Relaxed structures: NiAgCu2

In NiAgCu2, every Cu atom was replaced by Al or Pt. Each began in the structure of NiAgCu2, and the atoms and the lattice relaxed within its symmetry.

NiAgCu2 (R-3m), spin-polarized, relaxed in WC (SIESTA):
{"group": "R-3m", "cell": {"a": 2.624, "c": 25.22}, "sites": [["Ag", "3a", 0, 0, 0], ["Cu", "6c", 0, 0, 0.2438], ["Ni", "3b", 0, 0, 0.5]]}

NiAgAl2 (R-3m), relaxed in PBEsol (VASP):
{"group": "R-3m", "cell": {"a": 2.809, "c": 24.873}, "sites": [["Ag", "3a", 0, 0, 0], ["Al", "6c", 0, 0, 0.241], ["Ni", "3b", 0, 0, 0.5]]}

NiAgAl2 (R-3m), relaxed in WC (SIESTA):
{"group": "R-3m", "cell": {"a": 2.81, "c": 24.954}, "sites": [["Ag", "3a", 0, 0, 0], ["Al", "6c", 0, 0, 0.2411], ["Ni", "3b", 0, 0, 0.5]]}

NiAgPt2 (R-3m), held on the lattice of NiAgCu2, spin-polarized, relaxed in PBEsol (VASP):
{"group": "R-3m", "cell": {"a": 2.625, "c": 25.239}, "sites": [["Ag", "3a", 0, 0, 0], ["Ni", "3b", 0, 0, 0.5], ["Pt", "6c", 0, 0, 0.2442]]}
